Relaxed structures: InGaPAs

Biaxial strain was applied to InGaPAs in the (001) plane. Positive strain is tensile. Indices refer to the conventional cell of the ordered crystal (Cm). The atoms and the rest of the lattice relaxed, so that the only stress is the imposed one.

InGaPAs (Cm), -3% biaxial strain in the (001) plane, relaxed in PBE (VASP):
{"group": "Cm", "cell": {"a": 13.315, "b": 4.003, "c": 7.309, "beta": 98.49}, "sites": [["As", "2a", 0.0668, 0.5, 0.1778], ["As", "2a", 0.3202, 0.5, 0.9555], ["Ga", "2a", 0.0057, 0, 0.9968], ["Ga", "2a", 0.2523, 0.5, 0.2524], ["In", "2a", 0.2491, 0, 0.7458], ["In", "2a", 0.4959, 0, 0.4993], ["P", "2a", 0.0567, 0, 0.6995], ["P", "2a", 0.3033, 0, 0.4229]]}

InGaPAs (Cm), -1.5% biaxial strain in the (001) plane, relaxed in PBE (VASP):
{"group": "Cm", "cell": {"a": 13.521, "b": 4.065, "c": 7.237, "beta": 99.17}, "sites": [["As", "2a", 0.0672, 0.5, 0.1779], ["As", "2a", 0.3208, 0.5, 0.9545], ["Ga", "2a", 0.0054, 0, 0.9975], ["Ga", "2a", 0.252, 0.5, 0.2523], ["In", "2a", 0.2484, 0, 0.7465], ["In", "2a", 0.4952, 0, 0.5001], ["P", "2a", 0.0571, 0, 0.6988], ["P", "2a", 0.3038, 0, 0.4224]]}

InGaPAs (Cm), +1.5% biaxial strain in the (001) plane, relaxed in PBE (VASP):
{"group": "Cm", "cell": {"a": 13.932, "b": 4.189, "c": 7.104, "beta": 100.63}, "sites": [["As", "2a", 0.1784, 0, 0.0466], ["As", "2a", 0.4321, 0, 0.8223], ["Ga", "2a", 0.2484, 0, 0.7474], ["Ga", "2a", 0.4948, 0.5, 0.0019], ["In", "2a", 0.006, 0.5, 0.499], ["In", "2a", 0.2526, 0.5, 0.2517], ["P", "2a", 0.1955, 0.5, 0.5779], ["P", "2a", 0.4422, 0.5, 0.3031]]}

InGaPAs (Cm), +3% biaxial strain in the (001) plane, relaxed in PBE (VASP):
{"group": "Cm", "cell": {"a": 14.139, "b": 4.25, "c": 7.044, "beta": 101.39}, "sites": [["As", "2a", 0.1782, 0, 0.0474], ["As", "2a", 0.4318, 0, 0.8221], ["Ga", "2a", 0.2485, 0, 0.7474], ["Ga", "2a", 0.4949, 0.5, 0.0014], ["In", "2a", 0.0064, 0.5, 0.4985], ["In", "2a", 0.2531, 0.5, 0.2512], ["P", "2a", 0.1952, 0.5, 0.5782], ["P", "2a", 0.4419, 0.5, 0.3038]]}

InGaPAs (Cm), +3% biaxial strain in the (001) plane, other dimensions held, relaxed in PBE (VASP):
{"group": "Cm", "cell": {"a": 14.138, "b": 4.25, "c": 7.175, "beta": 100.17}, "sites": [["As", "2a", 0.1787, 0, 0.0477], ["As", "2a", 0.4321, 0, 0.8224], ["Ga", "2a", 0.2485, 0, 0.7475], ["Ga", "2a", 0.495, 0.5, 0.002], ["In", "2a", 0.006, 0.5, 0.498], ["In", "2a", 0.2527, 0.5, 0.2513], ["P", "2a", 0.1951, 0.5, 0.5777], ["P", "2a", 0.442, 0.5, 0.3034]]}
